Crystal record: La2Ni3Pd4 (Fmmm)

This crystal was built from La2Pt3Pd4 (Fmmm) by replacing Pt by Ni.

The DFT code relaxed the cell in r2SCAN, with the DFT code's soft PAW datasets, plane waves to 500 eV, Gaussian smearing of 0.1 eV. That geometry also served for the hybrid HSE06. A copy was also relaxed with PBEsol and the machine-learned potential MACE-MPA-0.

Computing times, on virtual CPUs of a shared AMD EPYC server
Method | k-points | One run
r2SCAN | 8×8×8 | 2 min on 1 CPU
PBEsol | 8×8×8 | 72 s on 1 CPU
r2SCAN (second run) | 8×8×8 | 94 s on 1 CPU
HSE06 | 8×8×8 | 85 s on 16 CPUs
MACE-MPA-0 | n/a | under 1 s on 1 CPU
One run is the wall time to compute the 9-atom cell from scratch, at fixed geometry with those k-points, plus any analysis of its bands, orbitals and charges, which differs between methods.

A machine-learned potential finds that this structure, once disturbed, distorts and gains at least 17 meV per atom. The properties listed below are for a state with no moment on Ni. HSE06 tends to make a metal's bands too wide and its moments too large, so a GGA is often nearer to measurement. The density of states is a broadened average over interpolated bands, and can be 20% or more from the value at the Fermi level itself.

The crystal is orthorhombic (Fmmm). Its primitive cell in extended XYZ format, in Å:
9
Lattice="0 4.5152 6.6871 2.5391 0 6.6871 2.5391 4.5152 0" pbc="T T T"
Pd 2.539 1.536 8.864
Pd 2.539 7.494 4.51
Pd 2.539 7.494 8.864
Pd 2.539 1.536 4.51
La 2.539 4.515 4.912
La 2.539 4.515 8.462
Ni 0 0 0
Ni 1.27 2.258 0
Ni 1.27 2.258 6.687

Property | r2SCAN | HSE06 | PBEsol | MACE-MPA-0
Formation energy (eV/atom) | −0.502 | n/a | −0.497 | −0.530
Volume per atom (Å³) | 17.04 | n/a | 16.52 | 17.53
Density of states at E_F (states/eV per atom) | 0.72 | 0.33 | 0.78 | n/a
Highest phonon at Γ (cm⁻¹) | n/a | n/a | 241 | 203

It has no band gap in r2SCAN, and the states at the Fermi level are mainly Ni d. It has none in HSE06 either.

At 0 K, PBEsol finds it unstable against strain.